Relaxed structures: GaAl2As3

Films of GaAl2As3 with (11-20) faces were cut to different thicknesses. Each has the bulk's composition, and bare surfaces. Indices refer to the conventional cell of the ordered crystal (P3m1). On the cubic axes of the simpler crystal in which Al and Ga aren't told apart, (11-20) is of the type {110}. The in-plane lattice was held at the bulk's, and all atoms relaxed.

The (11-20) surface of GaAl2As3 (P3m1), 4.0 Å film, relaxed in r2SCAN (VASP):
12
Lattice="9.8251 0 0 0 6.95 0 0 0 15.0072" pbc="T T F"
As 4.22 0.975 6.277
As 7.5 3.285 6.286
As 0.945 5.621 6.275
Al 6.42 1.336 7.245
Al 9.695 3.673 7.246
Ga 3.151 5.961 7.224
Al 9.695 0.198 7.761
Ga 3.151 2.486 7.783
Al 6.42 4.811 7.762
As 0.945 2.146 8.732
As 4.22 4.45 8.73
As 7.5 6.76 8.721

The (11-20) surface of GaAl2As3 (P3m1), 6.0 Å film, relaxed in r2SCAN (VASP):
18
Lattice="9.8251 0 0 0 6.95 0 0 0 17.0144" pbc="T T F"
As 4.081 1.173 6.27
As 7.365 3.484 6.287
As 0.808 5.801 6.286
Al 6.425 1.336 6.878
Al 9.702 3.647 6.89
Ga 3.153 5.966 6.872
As 0.936 2.143 8.507
Ga 3.428 2.12 8.507
Al 6.701 4.423 8.507
As 4.221 4.472 8.507
Al 0.137 6.74 8.507
As 7.476 6.786 8.507
Al 6.425 1.336 10.137
Al 9.702 3.647 10.125
Ga 3.153 5.966 10.142
As 4.081 1.173 10.744
As 7.365 3.484 10.728
As 0.808 5.801 10.728

The (11-20) surface of GaAl2As3 (P3m1), 8.0 Å film, relaxed in r2SCAN (VASP):
24
Lattice="9.8251 0 0 0 6.95 0 0 0 19.0215" pbc="T T F"
As 4.074 1.178 6.262
As 7.364 3.483 6.266
As 0.81 5.803 6.262
Al 6.384 1.388 6.982
Al 9.666 3.702 6.988
Ga 3.119 6.012 6.968
Ga 3.36 2.201 8.396
Al 6.646 4.505 8.38
Al 0.09 6.821 8.382
As 0.894 2.199 8.562
As 4.184 4.523 8.554
As 7.447 6.836 8.556
As 4.184 1.048 10.468
As 7.447 3.361 10.466
As 0.894 5.674 10.459
Al 6.646 1.03 10.642
Al 0.09 3.346 10.64
Ga 3.36 5.676 10.626
Al 9.666 0.227 12.034
Al 6.384 4.863 12.039
Ga 3.119 2.537 12.054
As 7.364 0.008 12.755
As 0.81 2.328 12.76
As 4.074 4.653 12.759
